Relaxed structures: TaMoN

In TaMoN, one N atom in 8 was replaced by B, Cl or Se. All runs used one cell of 24 atoms, in which the atoms and the lattice relaxed.

TaMoN (P4/nmm), relaxed in r2SCAN+D3(BJ)+SOC:
{"group": "P4/nmm", "origin": 2, "cell": {"a": 3.066, "c": 7.786}, "sites": [["Mo", "2c", 0.25, 0.25, 0.5971], ["N", "2c", 0.25, 0.25, 0.8773], ["Ta", "2c", 0.25, 0.25, 0.1665]]}

B substituting for N in TaMoN (P4/nmm), 1 in 8, relaxed in r2SCAN:
{"group": "I4mm", "cell": {"a": 6.19, "c": 15.622}, "sites": [["B", "2a", 0, 0, 0.4347], ["Mo", "2a", 0, 0, 0.2935], ["Mo", "2a", 0, 0, 0.7984], ["Mo", "4b", 0, 0.5, 0.2974], ["Mo", "8c", 0.2488, 0.2488, 0.7028], ["N", "2a", 0, 0, 0.9402], ["N", "4b", 0, 0.5, 0.4384], ["N", "8c", 0.2475, 0.2475, 0.0629], ["Ta", "2a", 0, 0, 0.0835], ["Ta", "2a", 0, 0, 0.578], ["Ta", "4b", 0, 0.5, 0.0841], ["Ta", "8c", 0.2488, 0.2488, 0.4173]]}

B substituting for N in TaMoN (P4/nmm), 1 in 8, relaxed in PBEsol:
{"group": "I4mm", "cell": {"a": 6.165, "c": 15.5}, "sites": [["B", "2a", 0, 0, 0.4342], ["Mo", "2a", 0, 0, 0.2935], ["Mo", "2a", 0, 0, 0.7985], ["Mo", "4b", 0, 0.5, 0.2976], ["Mo", "8c", 0.2487, 0.2487, 0.7026], ["N", "2a", 0, 0, 0.9396], ["N", "4b", 0, 0.5, 0.4378], ["N", "8c", 0.2478, 0.2478, 0.0634], ["Ta", "2a", 0, 0, 0.0828], ["Ta", "2a", 0, 0, 0.5774], ["Ta", "4b", 0, 0.5, 0.0829], ["Ta", "8c", 0.2496, 0.2496, 0.4183]]}

B substituting for N in TaMoN (P4/nmm), 1 in 8, relaxed in r2SCAN+D3(BJ)+SOC:
{"group": "I4mm", "cell": {"a": 6.167, "c": 15.556}, "sites": [["B", "2a", 0, 0, 0.4348], ["Mo", "2a", 0, 0, 0.2936], ["Mo", "2a", 0, 0, 0.7984], ["Mo", "4b", 0, 0.5, 0.2975], ["Mo", "8c", 0.2488, 0.2488, 0.7027], ["N", "2a", 0, 0, 0.9403], ["N", "4b", 0, 0.5, 0.4386], ["N", "8c", 0.2475, 0.2475, 0.0627], ["Ta", "2a", 0, 0, 0.0836], ["Ta", "2a", 0, 0, 0.5781], ["Ta", "4b", 0, 0.5, 0.084], ["Ta", "8c", 0.2489, 0.2489, 0.4173]]}

B substituting for N in TaMoN (P4/nmm), 1 in 8, relaxed in HSE06:
{"group": "I4mm", "cell": {"a": 6.168, "c": 15.542}, "sites": [["B", "2a", 0, 0, 0.4343], ["Mo", "2a", 0, 0, 0.2931], ["Mo", "2a", 0, 0, 0.7982], ["Mo", "4b", 0, 0.5, 0.2972], ["Mo", "8c", 0.2489, 0.2489, 0.7029], ["N", "2a", 0, 0, 0.9399], ["N", "4b", 0, 0.5, 0.4381], ["N", "8c", 0.2475, 0.2475, 0.0632], ["Ta", "2a", 0, 0, 0.0836], ["Ta", "2a", 0, 0, 0.578], ["Ta", "4b", 0, 0.5, 0.0839], ["Ta", "8c", 0.2491, 0.2491, 0.4175]]}

Cl substituting for N in TaMoN (P4/nmm), 1 in 8, relaxed in r2SCAN:
{"group": "I4mm", "cell": {"a": 6.238, "c": 15.792}, "sites": [["Cl", "2a", 0, 0, 0.4461], ["Mo", "2a", 0, 0, 0.2938], ["Mo", "2a", 0, 0, 0.798], ["Mo", "4b", 0, 0.5, 0.298], ["Mo", "8c", 0.2481, 0.2481, 0.2009], ["N", "2a", 0, 0, 0.9403], ["N", "4b", 0, 0.5, 0.4363], ["N", "8c", 0.2498, 0.2498, 0.0621], ["Ta", "2a", 0, 0, 0.0861], ["Ta", "2a", 0, 0, 0.5987], ["Ta", "4b", 0, 0.5, 0.0815], ["Ta", "8c", 0.2326, 0.2326, 0.9133]]}

Cl substituting for N in TaMoN (P4/nmm), 1 in 8, relaxed in PBEsol:
{"group": "I4mm", "cell": {"a": 6.212, "c": 15.637}, "sites": [["Cl", "2a", 0, 0, 0.4457], ["Mo", "2a", 0, 0, 0.2944], ["Mo", "2a", 0, 0, 0.798], ["Mo", "4b", 0, 0.5, 0.2981], ["Mo", "8c", 0.2478, 0.2478, 0.2008], ["N", "2a", 0, 0, 0.9393], ["N", "4b", 0, 0.5, 0.4356], ["N", "8c", 0.2494, 0.2494, 0.5625], ["Ta", "2a", 0, 0, 0.0844], ["Ta", "2a", 0, 0, 0.5982], ["Ta", "4b", 0, 0.5, 0.08], ["Ta", "8c", 0.2337, 0.2337, 0.9148]]}

Cl substituting for N in TaMoN (P4/nmm), 1 in 8, relaxed in r2SCAN+D3(BJ)+SOC:
{"group": "I4mm", "cell": {"a": 6.215, "c": 15.724}, "sites": [["Cl", "2a", 0, 0, 0.4462], ["Mo", "2a", 0, 0, 0.294], ["Mo", "2a", 0, 0, 0.798], ["Mo", "4b", 0, 0.5, 0.298], ["Mo", "8c", 0.2481, 0.2481, 0.2008], ["N", "2a", 0, 0, 0.9405], ["N", "4b", 0, 0.5, 0.4366], ["N", "8c", 0.25, 0.25, 0.0618], ["Ta", "2a", 0, 0, 0.0859], ["Ta", "2a", 0, 0, 0.5986], ["Ta", "4b", 0, 0.5, 0.0814], ["Ta", "8c", 0.2329, 0.2329, 0.9135]]}

Cl substituting for N in TaMoN (P4/nmm), 1 in 8, relaxed in HSE06:
{"group": "I4mm", "cell": {"a": 6.216, "c": 15.699}, "sites": [["Cl", "2a", 0, 0, 0.4455], ["Mo", "2a", 0, 0, 0.2942], ["Mo", "2a", 0, 0, 0.7981], ["Mo", "4b", 0, 0.5, 0.2978], ["Mo", "8c", 0.248, 0.248, 0.2011], ["N", "2a", 0, 0, 0.9395], ["N", "4b", 0, 0.5, 0.4359], ["N", "8c", 0.2497, 0.2497, 0.5623], ["Ta", "2a", 0, 0, 0.0858], ["Ta", "2a", 0, 0, 0.5984], ["Ta", "4b", 0, 0.5, 0.0812], ["Ta", "8c", 0.2327, 0.2327, 0.9138]]}

Se substituting for N in TaMoN (P4/nmm), 1 in 8, relaxed in r2SCAN:
{"group": "I4mm", "cell": {"a": 6.263, "c": 15.91}, "sites": [["Mo", "2a", 0, 0, 0.2911], ["Mo", "2a", 0, 0, 0.7975], ["Mo", "4b", 0, 0.5, 0.2971], ["Mo", "8c", 0.2482, 0.2482, 0.2015], ["N", "2a", 0, 0, 0.9408], ["N", "4b", 0, 0.5, 0.4352], ["N", "8c", 0.2479, 0.2479, 0.0639], ["Se", "2a", 0, 0, 0.4461], ["Ta", "2a", 0, 0, 0.0874], ["Ta", "2a", 0, 0, 0.6003], ["Ta", "4b", 0, 0.5, 0.0818], ["Ta", "8c", 0.2304, 0.2304, 0.9118]]}

Se substituting for N in TaMoN (P4/nmm), 1 in 8, relaxed in PBEsol:
{"group": "I4mm", "cell": {"a": 6.242, "c": 15.735}, "sites": [["Mo", "2a", 0, 0, 0.2911], ["Mo", "2a", 0, 0, 0.7975], ["Mo", "4b", 0, 0.5, 0.2972], ["Mo", "8c", 0.2479, 0.2479, 0.2015], ["N", "2a", 0, 0, 0.9405], ["N", "4b", 0, 0.5, 0.4348], ["N", "8c", 0.2487, 0.2487, 0.0639], ["Se", "2a", 0, 0, 0.4459], ["Ta", "2a", 0, 0, 0.0859], ["Ta", "2a", 0, 0, 0.6004], ["Ta", "4b", 0, 0.5, 0.0803], ["Ta", "8c", 0.2306, 0.2306, 0.9132]]}

Se substituting for N in TaMoN (P4/nmm), 1 in 8, relaxed in r2SCAN+D3(BJ)+SOC:
{"group": "I4mm", "cell": {"a": 6.24, "c": 15.836}, "sites": [["Mo", "2a", 0, 0, 0.2912], ["Mo", "2a", 0, 0, 0.7975], ["Mo", "4b", 0, 0.5, 0.2972], ["Mo", "8c", 0.2482, 0.2482, 0.2014], ["N", "2a", 0, 0, 0.9413], ["N", "4b", 0, 0.5, 0.4356], ["N", "8c", 0.2479, 0.2479, 0.0634], ["Se", "2a", 0, 0, 0.4462], ["Ta", "2a", 0, 0, 0.0872], ["Ta", "2a", 0, 0, 0.6003], ["Ta", "4b", 0, 0.5, 0.0816], ["Ta", "8c", 0.2305, 0.2305, 0.912]]}

Se substituting for N in TaMoN (P4/nmm), 1 in 8, relaxed in HSE06:
{"group": "I4mm", "cell": {"a": 6.239, "c": 15.831}, "sites": [["Mo", "2a", 0, 0, 0.2913], ["Mo", "2a", 0, 0, 0.7976], ["Mo", "4b", 0, 0.5, 0.2969], ["Mo", "8c", 0.2481, 0.2481, 0.2017], ["N", "2a", 0, 0, 0.9402], ["N", "4b", 0, 0.5, 0.4349], ["N", "8c", 0.2485, 0.2485, 0.064], ["Se", "2a", 0, 0, 0.4461], ["Ta", "2a", 0, 0, 0.0873], ["Ta", "2a", 0, 0, 0.6003], ["Ta", "4b", 0, 0.5, 0.0815], ["Ta", "8c", 0.2304, 0.2304, 0.912]]}
